Relaxed structures: HfFeIrGa

In HfFeIrGa, one Ir atom in 8 was replaced by Co, Pd or Os. All runs used one cell of 32 atoms, in which the atoms and the lattice relaxed.

HfFeIrGa (F-43m), relaxed in r2SCAN+SOC:
{"group": "F-43m", "cell": {"a": 6.146}, "sites": [["Fe", "4d", 0.25, 0.25, 0.75], ["Ga", "4b", 0, 0, 0.5], ["Hf", "4a", 0, 0, 0], ["Ir", "4c", 0.25, 0.25, 0.25]]}

HfFeIrGa (F-43m), relaxed in r2SCANh+SOC:
{"group": "F-43m", "cell": {"a": 6.139}, "sites": [["Fe", "4d", 0.25, 0.25, 0.75], ["Ga", "4b", 0, 0, 0.5], ["Hf", "4a", 0, 0, 0], ["Ir", "4c", 0.25, 0.25, 0.25]]}

Co substituting for Ir in HfFeIrGa (F-43m), 1 in 8, relaxed in r2SCAN:
{"group": "F-43m", "cell": {"a": 12.253}, "sites": [["Co", "4a", 0, 0, 0], ["Fe", "4c", 0.25, 0.25, 0.25], ["Fe", "4d", 0.25, 0.25, 0.75], ["Fe", "24f", 0, 0, 0.2497], ["Ga", "16e", 0.1228, 0.1228, 0.8772], ["Ga", "16e", 0.1257, 0.1257, 0.3743], ["Hf", "16e", 0.1227, 0.1227, 0.1227], ["Hf", "16e", 0.1252, 0.1252, 0.6252], ["Ir", "4b", 0, 0, 0.5], ["Ir", "24g", 0.0003, 0.25, 0.25]]}

Co substituting for Ir in HfFeIrGa (F-43m), 1 in 8, relaxed in PBEsol:
{"group": "F-43m", "cell": {"a": 12.195}, "sites": [["Co", "4a", 0, 0, 0], ["Fe", "4c", 0.25, 0.25, 0.25], ["Fe", "4d", 0.25, 0.25, 0.75], ["Fe", "24f", 0, 0, 0.25], ["Ga", "16e", 0.1226, 0.1226, 0.8774], ["Ga", "16e", 0.1257, 0.1257, 0.3743], ["Hf", "16e", 0.1225, 0.1225, 0.1225], ["Hf", "16e", 0.1253, 0.1253, 0.6253], ["Ir", "4b", 0, 0, 0.5], ["Ir", "24g", 0.0003, 0.25, 0.25]]}

Co substituting for Ir in HfFeIrGa (F-43m), 1 in 8, relaxed in r2SCAN+SOC:
{"group": "F-43m", "cell": {"a": 12.248}, "sites": [["Co", "4a", 0, 0, 0], ["Fe", "4c", 0.25, 0.25, 0.25], ["Fe", "4d", 0.25, 0.25, 0.75], ["Fe", "24f", 0, 0, 0.2497], ["Ga", "16e", 0.1228, 0.1228, 0.8772], ["Ga", "16e", 0.1256, 0.1256, 0.3744], ["Hf", "16e", 0.1227, 0.1227, 0.1227], ["Hf", "16e", 0.1252, 0.1252, 0.6252], ["Ir", "4b", 0, 0, 0.5], ["Ir", "24g", 0.0003, 0.25, 0.25]]}

Co substituting for Ir in HfFeIrGa (F-43m), 1 in 8, relaxed in r2SCANh+SOC:
{"group": "F-43m", "cell": {"a": 12.233}, "sites": [["Co", "4a", 0, 0, 0], ["Fe", "4c", 0.25, 0.25, 0.25], ["Fe", "4d", 0.25, 0.25, 0.75], ["Fe", "24f", 0, 0, 0.2496], ["Ga", "16e", 0.1234, 0.1234, 0.8766], ["Ga", "16e", 0.1257, 0.1257, 0.3743], ["Hf", "16e", 0.1227, 0.1227, 0.1227], ["Hf", "16e", 0.1252, 0.1252, 0.6252], ["Ir", "4b", 0, 0, 0.5], ["Ir", "24g", 0.0003, 0.25, 0.25]]}

Co substituting for Ir in HfFeIrGa (F-43m), 1 in 8, relaxed in HSE06:
{"group": "F-43m", "cell": {"a": 12.267}, "sites": [["Co", "4a", 0, 0, 0], ["Fe", "4c", 0.25, 0.25, 0.25], ["Fe", "4d", 0.25, 0.25, 0.75], ["Fe", "24f", 0, 0, 0.2497], ["Ga", "16e", 0.1237, 0.1237, 0.8763], ["Ga", "16e", 0.1257, 0.1257, 0.3743], ["Hf", "16e", 0.1227, 0.1227, 0.1227], ["Hf", "16e", 0.1251, 0.1251, 0.6251], ["Ir", "4b", 0, 0, 0.5], ["Ir", "24g", 0.0003, 0.25, 0.25]]}

Pd substituting for Ir in HfFeIrGa (F-43m), 1 in 8, relaxed in r2SCAN:
{"group": "F-43m", "cell": {"a": 12.306}, "sites": [["Fe", "4c", 0.25, 0.25, 0.25], ["Fe", "4d", 0.25, 0.25, 0.75], ["Fe", "24f", 0, 0, 0.2505], ["Ga", "16e", 0.1245, 0.1245, 0.3755], ["Ga", "16e", 0.1254, 0.1254, 0.8746], ["Hf", "16e", 0.1247, 0.1247, 0.6247], ["Hf", "16e", 0.1253, 0.1253, 0.1253], ["Ir", "4b", 0, 0, 0.5], ["Ir", "24g", 0.0002, 0.25, 0.25], ["Pd", "4a", 0, 0, 0]]}

Pd substituting for Ir in HfFeIrGa (F-43m), 1 in 8, relaxed in PBEsol:
{"group": "F-43m", "cell": {"a": 12.246}, "sites": [["Fe", "4c", 0.25, 0.25, 0.25], ["Fe", "4d", 0.25, 0.25, 0.75], ["Fe", "24f", 0, 0, 0.2504], ["Ga", "16e", 0.1246, 0.1246, 0.3754], ["Ga", "16e", 0.1254, 0.1254, 0.8746], ["Hf", "16e", 0.1248, 0.1248, 0.6248], ["Hf", "16e", 0.1253, 0.1253, 0.1253], ["Ir", "4b", 0, 0, 0.5], ["Ir", "24g", 0.0002, 0.25, 0.25], ["Pd", "4a", 0, 0, 0]]}

Pd substituting for Ir in HfFeIrGa (F-43m), 1 in 8, relaxed in r2SCAN+SOC:
{"group": "F-43m", "cell": {"a": 12.3}, "sites": [["Fe", "4c", 0.25, 0.25, 0.25], ["Fe", "4d", 0.25, 0.25, 0.75], ["Fe", "24f", 0, 0, 0.2505], ["Ga", "16e", 0.1245, 0.1245, 0.3755], ["Ga", "16e", 0.1254, 0.1254, 0.8746], ["Hf", "16e", 0.1247, 0.1247, 0.6247], ["Hf", "16e", 0.1253, 0.1253, 0.1253], ["Ir", "4b", 0, 0, 0.5], ["Ir", "24g", 0.0002, 0.25, 0.25], ["Pd", "4a", 0, 0, 0]]}

Os substituting for Ir in HfFeIrGa (F-43m), 1 in 8, relaxed in r2SCAN:
{"group": "F-43m", "cell": {"a": 12.301}, "sites": [["Fe", "4c", 0.25, 0.25, 0.25], ["Fe", "4d", 0.25, 0.25, 0.75], ["Fe", "24f", 0, 0, 0.2505], ["Ga", "16e", 0.1236, 0.1236, 0.8764], ["Ga", "16e", 0.125, 0.125, 0.375], ["Hf", "16e", 0.1247, 0.1247, 0.1247], ["Hf", "16e", 0.1252, 0.1252, 0.6252], ["Ir", "4b", 0, 0, 0.5], ["Ir", "24g", 0.0002, 0.25, 0.75], ["Os", "4a", 0, 0, 0]]}

Os substituting for Ir in HfFeIrGa (F-43m), 1 in 8, relaxed in PBEsol:
{"group": "F-43m", "cell": {"a": 12.241}, "sites": [["Fe", "4c", 0.25, 0.25, 0.25], ["Fe", "4d", 0.25, 0.25, 0.75], ["Fe", "24f", 0, 0, 0.2505], ["Ga", "16e", 0.1237, 0.1237, 0.8763], ["Ga", "16e", 0.1249, 0.1249, 0.3751], ["Hf", "16e", 0.1248, 0.1248, 0.1248], ["Hf", "16e", 0.1251, 0.1251, 0.6251], ["Ir", "4b", 0, 0, 0.5], ["Ir", "24g", 0.0002, 0.25, 0.75], ["Os", "4a", 0, 0, 0]]}

Os substituting for Ir in HfFeIrGa (F-43m), 1 in 8, relaxed in r2SCAN+SOC:
{"group": "F-43m", "cell": {"a": 12.296}, "sites": [["Fe", "4c", 0.25, 0.25, 0.25], ["Fe", "4d", 0.25, 0.25, 0.75], ["Fe", "24f", 0, 0, 0.2505], ["Ga", "16e", 0.1236, 0.1236, 0.8764], ["Ga", "16e", 0.1249, 0.1249, 0.3751], ["Hf", "16e", 0.1247, 0.1247, 0.1247], ["Hf", "16e", 0.1252, 0.1252, 0.6252], ["Ir", "4b", 0, 0, 0.5], ["Ir", "24g", 0.0002, 0.25, 0.75], ["Os", "4a", 0, 0, 0]]}
